Relaxed structures: Li2ScMnSe4

In Li2ScMnSe4, one Se atom in 16 (next to 3 Li, 2 Mn and 1 Sc) was replaced by S, As or Bi. All runs used one cell of 32 atoms, in which the atoms and the lattice relaxed.

Li2ScMnSe4 (P2/m), spin-polarized, relaxed in PBEsol:
{"group": "P2/m", "cell": {"a": 6.434, "b": 3.742, "c": 6.639, "beta": 108.68}, "sites": [["Li", "1a", 0, 0, 0], ["Li", "1e", 0.5, 0.5, 0], ["Mn", "1f", 0, 0.5, 0.5], ["Sc", "1g", 0.5, 0, 0.5], ["Se", "2m", 0.2351, 0, 0.7362], ["Se", "2n", 0.2409, 0.5, 0.2604]]}

S substituting for Se (next to 3 Li, 2 Mn and 1 Sc) in Li2ScMnSe4 (P2/m), 1 in 16, spin-polarized, relaxed in PBEsol:
32
Lattice="4.2985 0 6.2749 -6.4149 7.4662 -0.0053 -6.4149 -7.4662 -0.0053" pbc="T T T"
Li -6.418 -3.735 0.005
Li -9.609 -1.875 -0.002
Li 0.007 0 0.009
Li -9.609 1.875 -0.002
Li -6.418 3.735 0.005
Se -5.411 -5.601 1.635
Se -5.406 -1.868 1.623
Se -2.063 0 1.643
Se -5.406 1.868 1.623
Se -5.411 5.601 1.635
Se -8.474 -3.72 1.656
Se -8.487 0 1.681
Se -8.474 3.72 1.656
Sc -4.257 -3.734 3.141
Mn -7.486 -1.871 3.121
Sc -4.25 0 3.129
Mn -7.486 1.871 3.121
Sc -4.257 3.734 3.141
Mn -1.032 -1.832 3.167
Sc 2.088 0 3.199
Mn -1.032 1.832 3.167
Se -6.467 -3.706 4.618
Se -3.1 -1.86 4.65
Se -6.48 0 4.593
S -0.043 0 4.561
Se -3.1 1.86 4.65
Se -6.467 3.706 4.618
Se -3.128 -5.597 4.665
Se -3.128 5.597 4.665
Li 1.017 -1.755 6.185
Li -2.026 0 6.213
Li 1.017 1.755 6.185

As substituting for Se (next to 3 Li, 2 Mn and 1 Sc) in Li2ScMnSe4 (P2/m), 1 in 16, spin-polarized, relaxed in PBEsol:
32
Lattice="4.2898 0 6.2919 -6.419 7.4654 0.0064 -6.419 -7.4654 0.0064" pbc="T T T"
Li -9.609 -1.882 0.039
Li -3.215 -1.917 0.008
Li -6.423 0 0.029
Li -9.609 1.882 0.039
Li -3.215 1.917 0.008
Se -5.412 -1.861 1.636
Se -8.502 0 1.625
Se -5.412 1.861 1.636
Se -5.458 -5.596 1.652
Se -2.063 -3.715 1.663
Se -2.041 0 1.724
Se -2.063 3.715 1.663
Se -5.458 5.596 1.652
Sc -4.249 -3.726 3.139
Sc -10.676 0 3.125
Sc -4.249 3.726 3.139
Mn -7.494 -1.86 3.155
Mn -1.038 -1.821 3.176
Sc -4.312 0 3.168
Mn -1.038 1.821 3.176
Mn -7.494 1.86 3.155
Se -0.063 -3.685 4.612
As -0.124 0 4.565
Se -0.063 3.685 4.612
Se -3.144 -5.607 4.666
Se -3.101 -1.857 4.652
Se -6.476 0 4.673
Se -3.101 1.857 4.652
Se -3.144 5.607 4.666
Li -2.133 -3.729 6.293
Li -8.553 0 6.293
Li -2.133 3.729 6.293

Bi substituting for Se (next to 3 Li, 2 Mn and 1 Sc) in Li2ScMnSe4 (P2/m), 1 in 16, spin-polarized, relaxed in PBEsol:
32
Lattice="4.2883 0 6.3241 -6.4606 7.5193 0.0366 -6.4606 -7.5193 0.0366" pbc="T T T"
Li -3.13 -2.134 0.147
Li -3.13 2.134 0.147
Li -6.631 0 0.177
Se -5.525 -5.643 1.699
Se -8.568 -3.67 1.712
Se -5.429 -1.87 1.652
Se -8.561 0 1.664
Se -5.429 1.87 1.652
Se -8.568 3.67 1.712
Se -5.525 5.643 1.699
Se -2.052 0 1.765
Mn -1.107 -1.928 3.116
Sc -10.65 0 3.105
Mn -1.107 1.928 3.116
Sc -4.299 -3.75 3.165
Sc -4.355 0 3.19
Sc -4.299 3.75 3.165
Mn -7.54 -1.865 3.254
Mn -7.54 1.865 3.254
Se -0.078 -3.704 4.629
Se -0.078 3.704 4.629
Se -3.227 -5.659 4.709
Se -3.132 -1.87 4.67
Se -6.504 0 4.746
Se -3.132 1.87 4.67
Se -3.227 5.659 4.709
Bi -0.107 0 4.813
Li -2.173 -3.753 6.341
Li -2.173 3.753 6.341
Li -5.415 -1.874 6.375
Li -8.653 0 6.356
Li -5.415 1.874 6.375
